Relaxed structures: Y2N

In Y2N, every Y atom was replaced by Al, Lu or Bi. Each began in the structure of Y2N, and the atoms and the lattice relaxed within its symmetry.

Y2N (R-3m), relaxed in rVV10:
{"group": "R-3m", "cell": {"a": 3.524, "c": 35.494}, "sites": [["N", "3a", 0, 0, 0], ["N", "3b", 0, 0, 0.5], ["Y", "6c", 0, 0, 0.1285], ["Y", "6c", 0, 0, 0.2953]]}

Y2N (R-3m), relaxed in r2SCAN+D3(BJ):
{"group": "R-3m", "cell": {"a": 3.496, "c": 35.372}, "sites": [["N", "3a", 0, 0, 0], ["N", "3b", 0, 0, 0.5], ["Y", "6c", 0, 0, 0.1289], ["Y", "6c", 0, 0, 0.2957]]}

Y2N (R-3m), relaxed in HSE06+D3(BJ):
{"group": "R-3m", "cell": {"a": 3.453, "c": 34.889}, "sites": [["N", "3a", 0, 0, 0], ["N", "3b", 0, 0, 0.5], ["Y", "6c", 0, 0, 0.1285], ["Y", "6c", 0, 0, 0.2954]]}

Al2N (R-3m), relaxed in rVV10:
{"group": "R-3m", "cell": {"a": 2.925, "c": 27.373}, "sites": [["Al", "6c", 0, 0, 0.1229], ["Al", "6c", 0, 0, 0.2892], ["N", "3a", 0, 0, 0], ["N", "3b", 0, 0, 0.5]]}

Lu2N (R-3m), relaxed in rVV10:
{"group": "R-3m", "cell": {"a": 3.407, "c": 33.934}, "sites": [["Lu", "6c", 0, 0, 0.1273], ["Lu", "6c", 0, 0, 0.2942], ["N", "3a", 0, 0, 0], ["N", "3b", 0, 0, 0.5]]}

Lu2N (R-3m), relaxed in r2SCAN+D3(BJ):
{"group": "R-3m", "cell": {"a": 3.37, "c": 33.63}, "sites": [["Lu", "6c", 0, 0, 0.1278], ["Lu", "6c", 0, 0, 0.2946], ["N", "3a", 0, 0, 0], ["N", "3b", 0, 0, 0.5]]}

Bi2N (R-3m), unstable to distortion according to a learned potential, relaxed in r2SCAN+D3(BJ):
{"group": "R-3m", "cell": {"a": 3.421, "c": 38.044}, "sites": [["Bi", "6c", 0, 0, 0.1253], ["Bi", "6c", 0, 0, 0.2918], ["N", "3a", 0, 0, 0], ["N", "3b", 0, 0, 0.5]]}

Bi2N (R-3m), unstable to distortion according to a learned potential, relaxed in HSE06+D3(BJ):
{"group": "R-3m", "cell": {"a": 3.371, "c": 36.945}, "sites": [["Bi", "6c", 0, 0, 0.1244], ["Bi", "6c", 0, 0, 0.2909], ["N", "3a", 0, 0, 0], ["N", "3b", 0, 0, 0.5]]}

Lu2N (R-3m), held on the lattice of Y2N, relaxed in rVV10:
{"group": "R-3m", "cell": {"a": 3.524, "c": 35.487}, "sites": [["Lu", "6c", 0, 0, 0.1288], ["Lu", "6c", 0, 0, 0.2956], ["N", "3a", 0, 0, 0], ["N", "3b", 0, 0, 0.5]]}

Lu2N (R-3m), held on the lattice of Y2N, relaxed in r2SCAN+D3(BJ):
{"group": "R-3m", "cell": {"a": 3.496, "c": 35.365}, "sites": [["Lu", "6c", 0, 0, 0.1295], ["Lu", "6c", 0, 0, 0.2963], ["N", "3a", 0, 0, 0], ["N", "3b", 0, 0, 0.5]]}
